Crystal record: La2Ni2Ga (C2/c)

The starting structure is a calculated one from the Alexandria database (agm002348834).

r2SCAN: meta-GGA DFT (our DFT code), gave the structure
HSE06: hybrid DFT (our DFT code), at the r2SCAN geometry
PBEsol: plane-wave DFT (our DFT code), relaxed for itself
PET-OMat-S: machine-learned potential, relaxed for itself

Computing times, on virtual CPUs of a shared AMD EPYC server
Method | k-points | One run
r2SCAN (our DFT code) | 6×6×4 | 1.7 min on 1 CPU
r2SCAN (VASP) | 6×6×4 | not given
PBEsol (our DFT code) | 6×6×4 | 60 s on 1 CPU
r2SCAN+rVV10 (our DFT code) | 6×6×4 | 62 s on 1 CPU
HSE06 (our DFT code) | 6×6×4 | 1.9 min on 6 CPUs
HSE12 (our DFT code) | 6×6×4 | 76 s on 6 CPUs
PET-OMat-S | n/a | under 1 s on 1 CPU
One run is the wall time to compute the 10-atom cell from scratch, at fixed geometry with those k-points, plus any analysis of its bands, orbitals and charges, which differs between methods.

The properties listed below are for a state with no moment on Ni. HSE06 tends to make a metal's bands too wide and its moments too large, so a GGA is often nearer to measurement. The density of states is a broadened average over interpolated bands, and can be 20% or more from the value at the Fermi level itself.

Property | Method and value
Formation energy (eV/atom) | r2SCAN gives −0.464, PBEsol gives −0.477, PET-OMat-S gives −0.478
Volume per atom (Å³) | r2SCAN gives 20.45, PBEsol gives 19.68, PET-OMat-S gives 20.75
Bulk modulus (GPa) | PBEsol gives 82, PET-OMat-S gives 69
Density of states at E_F (states/eV per atom) | r2SCAN gives 0.67, HSE06 gives 0.53, PBEsol gives 0.70
Shear modulus (GPa) | PBEsol gives 29, PET-OMat-S gives 20
Debye temperature from elasticity (K) | PBEsol gives 238, PET-OMat-S gives 201

It has no band gap in r2SCAN, and the states at the Fermi level are mainly La d and Ni d. It has none in HSE06 or HSE12 either.

At 0 K, PBEsol finds no imaginary vibration at the zone centre.

data_La2Ni2Ga
_symmetry_space_group_name_H-M 'C2/c'
_symmetry_Int_Tables_number 15
_cell_length_a 9.506
_cell_length_b 5.566
_cell_length_c 8.007
_cell_angle_alpha 90
_cell_angle_beta 105.14
_cell_angle_gamma 90
loop_
_atom_site_label
_atom_site_fract_x
_atom_site_fract_y
_atom_site_fract_z
Ni1 0.1331 0.6338 0.0018
Ga1 0 0.6446 0.25
La1 0.1464 0.1576 0.1479